Relaxed structures from a DFT study of O on Se's site in MoSe2 (P63/mmc)

They can include metastable forms and reference structures, such as a clean host or a free molecule. Learned potentials proposed many of the starting structures, and made any amorphous part.

A periodic cell (Mo18OSe35), relaxed in r2SCAN+rVV10:
54
Lattice="9.916 0 0 4.958 8.5875 0 0 0 13.0926" pbc="T T T"
Se 8.262 0.95 1.611
Se 1.66 0.95 1.611
Se 4.961 0.954 1.613
Se 3.31 3.816 1.613
Se 6.612 3.816 1.614
Se 9.919 3.82 1.607
Se 4.961 6.677 1.614
Se 8.267 6.677 1.611
Se 11.572 6.678 1.611
Mo 3.303 1.902 3.269
Mo 6.609 1.902 3.27
Mo 9.914 1.903 3.259
Mo 4.956 4.764 3.272
Mo 8.262 4.764 3.27
Mo 11.566 4.764 3.269
Mo 6.609 7.627 3.27
Mo 9.914 7.626 3.269
Mo 13.218 7.627 3.271
Se 1.651 0.956 4.922
Se 4.962 0.953 4.926
Se 8.272 0.955 4.922
Se 3.307 3.813 4.927
Se 6.615 3.813 4.927
Se 9.92 3.81 4.924
Se 4.961 6.679 4.927
Se 8.267 6.676 4.929
Se 11.572 6.677 4.929
Se 3.248 1.899 8.138
Se 6.664 1.902 8.138
Se 8.303 4.716 8.138
Se 11.531 4.721 8.14
Se 4.957 4.767 8.133
Se 9.917 7.631 8.105
Se 6.584 7.688 8.14
Se 13.246 7.679 8.141
O 9.913 1.901 8.797
Mo 4.962 0.942 9.773
Mo 1.556 1.015 9.827
Mo 8.357 1.008 9.825
Mo 9.921 3.695 9.827
Mo 3.301 3.813 9.787
Mo 6.625 3.817 9.788
Mo 4.966 6.687 9.79
Mo 8.278 6.686 9.77
Mo 11.561 6.686 9.772
Se 3.294 1.89 11.434
Se 6.616 1.89 11.434
Se 4.959 4.766 11.446
Se 8.289 4.768 11.433
Se 11.547 4.765 11.432
Se 6.624 7.649 11.432
Se 9.917 7.63 11.432
Se 13.21 7.642 11.431
Se 9.909 1.898 11.623

A periodic cell (Mo38OSe75), relaxed in r2SCAN+rVV10:
114
Lattice="-11.5687 -8.5875 0 -13.2214 5.725 0 -6.6107 0 -13.0926" pbc="T T T"
Se -16.524 -7.634 -11.49
Se -24.79 -4.77 -11.478
Se -21.486 -4.771 -11.483
Se -18.18 -4.77 -11.49
Se -14.875 -4.771 -11.485
Se -26.442 -1.908 -11.483
Se -23.137 -1.91 -11.482
Se -19.831 -1.909 -11.484
Se -16.528 -1.908 -11.484
Se -13.223 -1.906 -11.482
Se -9.917 -1.908 -11.483
Se -24.79 0.955 -11.483
Se -21.484 0.954 -11.484
Se -18.179 0.957 -11.482
Se -14.878 0.952 -11.477
Se -11.565 0.952 -11.477
Se -8.267 0.953 -11.488
Se -19.833 3.817 -11.484
Se -16.525 3.817 -11.482
Mo -18.179 -6.68 -9.836
Mo -14.876 -6.68 -9.826
Mo -26.443 -3.815 -9.822
Mo -23.136 -3.817 -9.821
Mo -19.831 -3.819 -9.826
Mo -16.53 -3.818 -9.826
Mo -13.223 -3.817 -9.824
Mo -24.791 -0.953 -9.824
Mo -21.484 -0.955 -9.824
Mo -18.18 -0.953 -9.824
Mo -14.877 -0.956 -9.821
Mo -11.569 -0.956 -9.821
Mo -8.263 -0.952 -9.825
Mo -23.137 1.909 -9.824
Mo -19.833 1.909 -9.824
Mo -16.528 1.91 -9.821
Mo -13.221 1.907 -9.822
Mo -9.913 1.909 -9.822
Mo -18.18 4.773 -9.826
Se -16.533 -7.63 -8.169
Se -21.482 -4.77 -8.163
Se -18.18 -4.78 -8.168
Se -14.877 -4.772 -8.166
Se -11.569 -4.769 -8.166
Se -26.445 -1.906 -8.164
Se -23.138 -1.907 -8.164
Se -19.832 -1.91 -8.166
Se -16.531 -1.912 -8.164
Se -13.223 -1.91 -8.163
Se -9.913 -1.907 -8.165
Se -21.485 0.953 -8.165
Se -18.181 0.956 -8.164
Se -14.875 0.954 -8.163
Se -11.566 0.954 -8.163
Se -8.254 0.958 -8.166
Se -19.833 3.82 -8.166
Se -16.529 3.821 -8.163
Se -13.222 3.816 -8.163
Se -11.584 -6.681 -4.958
Se -23.119 -3.828 -4.956
Se -13.242 -3.827 -4.956
Se -9.911 -3.804 -4.959
Se -21.478 -0.967 -4.959
Se -18.184 -0.96 -4.964
Se -14.887 -0.968 -4.964
Se -11.563 -0.953 -4.963
Se -19.832 1.93 -4.956
Se -16.533 1.926 -4.963
Se -13.206 1.905 -4.963
Se -14.88 4.777 -4.962
Se -14.959 -6.685 -4.935
Se -19.785 -3.887 -4.936
Se -16.576 -3.887 -4.937
Se -8.229 -0.879 -4.936
Se -4.995 -0.876 -4.936
Se -9.834 1.901 -4.937
O -6.612 1.908 -4.273
Mo -13.243 -7.635 -3.3
Mo -21.469 -4.781 -3.285
Mo -14.892 -4.78 -3.285
Mo -11.573 -4.767 -3.304
Mo -8.259 -4.77 -3.305
Mo -23.139 -1.913 -3.304
Mo -19.821 -1.926 -3.302
Mo -16.543 -1.925 -3.305
Mo -13.227 -1.912 -3.306
Mo -9.909 -1.889 -3.301
Mo -6.611 -1.888 -3.285
Mo -11.548 0.95 -3.303
Mo -18.181 0.959 -3.306
Mo -14.875 0.954 -3.312
Mo -16.535 3.839 -3.303
Mo -13.217 3.816 -3.306
Mo -18.18 -4.891 -3.235
Mo -8.161 1.014 -3.236
Mo -5.063 1.015 -3.235
Se -14.886 -0.957 -1.653
Se -16.526 1.917 -1.652
Se -13.216 1.903 -1.652
Se -14.891 -6.691 -1.628
Se -11.577 -6.679 -1.648
Se -23.136 -3.82 -1.64
Se -19.815 -3.824 -1.627
Se -16.547 -3.822 -1.629
Se -13.226 -3.816 -1.64
Se -9.913 -3.81 -1.65
Se -6.61 -3.814 -1.64
Se -21.482 -0.96 -1.649
Se -18.182 -0.953 -1.647
Se -11.572 -0.956 -1.645
Se -8.267 -0.935 -1.628
Se -4.956 -0.933 -1.628
Se -9.901 1.894 -1.628
Se -14.872 4.769 -1.646
Se -6.612 1.909 -1.438

A periodic cell (Mo18OSe35), relaxed in HSE06:
54
Lattice="9.916 0 0 4.958 8.5875 0 0 0 13.0926" pbc="T T T"
Se 1.659 0.949 1.631
Se 8.26 0.949 1.631
Se 4.96 0.952 1.634
Se 3.308 3.815 1.634
Se 6.612 3.815 1.635
Se 9.918 3.819 1.631
Se 4.96 6.676 1.635
Se 8.265 6.677 1.635
Se 11.571 6.677 1.635
Mo 3.303 1.902 3.269
Mo 6.609 1.902 3.27
Mo 9.914 1.902 3.259
Mo 4.956 4.765 3.272
Mo 8.262 4.764 3.27
Mo 11.566 4.764 3.269
Mo 6.609 7.628 3.27
Mo 9.914 7.627 3.269
Mo 13.219 7.628 3.271
Se 1.65 0.955 4.902
Se 4.96 0.951 4.905
Se 8.27 0.954 4.902
Se 3.305 3.813 4.906
Se 6.614 3.812 4.906
Se 9.919 3.809 4.901
Se 4.96 6.678 4.907
Se 8.265 6.676 4.906
Se 11.571 6.676 4.905
Se 9.918 7.632 8.126
Se 3.249 1.899 8.162
Se 6.666 1.903 8.161
Se 8.304 4.717 8.159
Se 11.533 4.721 8.161
Se 4.958 4.768 8.156
Se 6.586 7.689 8.161
Se 13.247 7.679 8.162
O 9.915 1.903 8.818
Mo 4.962 0.941 9.773
Mo 1.555 1.015 9.827
Mo 8.358 1.007 9.825
Mo 9.921 3.695 9.827
Mo 3.301 3.813 9.787
Mo 6.625 3.817 9.788
Mo 4.966 6.689 9.79
Mo 8.278 6.686 9.77
Mo 11.561 6.686 9.772
Se 3.295 1.891 11.411
Se 6.617 1.891 11.411
Se 4.961 4.768 11.423
Se 8.289 4.769 11.412
Se 11.549 4.766 11.411
Se 6.626 7.65 11.412
Se 9.918 7.631 11.411
Se 13.211 7.643 11.411
Se 9.91 1.899 11.602

A periodic cell (Mo18OSe35), relaxed in DD-RSH-CAM:
54
Lattice="9.916 0 0 4.958 8.5875 0 0 0 13.0926" pbc="T T T"
Se 1.659 0.95 1.63
Se 8.26 0.949 1.631
Se 4.96 0.952 1.634
Se 3.308 3.815 1.633
Se 6.612 3.815 1.634
Se 9.918 3.819 1.63
Se 4.96 6.676 1.634
Se 8.265 6.677 1.634
Se 11.571 6.677 1.634
Mo 3.303 1.902 3.269
Mo 6.609 1.902 3.27
Mo 9.914 1.902 3.259
Mo 4.956 4.764 3.272
Mo 8.262 4.764 3.27
Mo 11.566 4.764 3.269
Mo 6.609 7.627 3.27
Mo 9.914 7.626 3.269
Mo 13.219 7.627 3.271
Se 1.651 0.956 4.903
Se 4.96 0.951 4.906
Se 8.27 0.954 4.903
Se 3.305 3.813 4.907
Se 6.614 3.813 4.907
Se 9.919 3.809 4.902
Se 4.96 6.678 4.907
Se 8.265 6.676 4.906
Se 11.571 6.676 4.906
Se 9.918 7.632 8.125
Se 3.249 1.899 8.161
Se 6.666 1.902 8.161
Se 8.303 4.717 8.158
Se 11.532 4.721 8.161
Se 4.958 4.768 8.155
Se 6.586 7.689 8.16
Se 13.247 7.679 8.161
O 9.914 1.902 8.817
Mo 4.962 0.941 9.773
Mo 1.555 1.015 9.827
Mo 8.358 1.007 9.825
Mo 9.921 3.695 9.827
Mo 3.301 3.814 9.787
Mo 6.625 3.817 9.788
Mo 4.966 6.689 9.79
Mo 8.278 6.686 9.77
Mo 11.561 6.686 9.772
Se 3.295 1.891 11.412
Se 6.617 1.89 11.411
Se 4.96 4.768 11.424
Se 8.289 4.769 11.413
Se 11.549 4.765 11.412
Se 6.626 7.649 11.413
Se 9.918 7.631 11.411
Se 13.211 7.643 11.412
Se 9.91 1.899 11.603
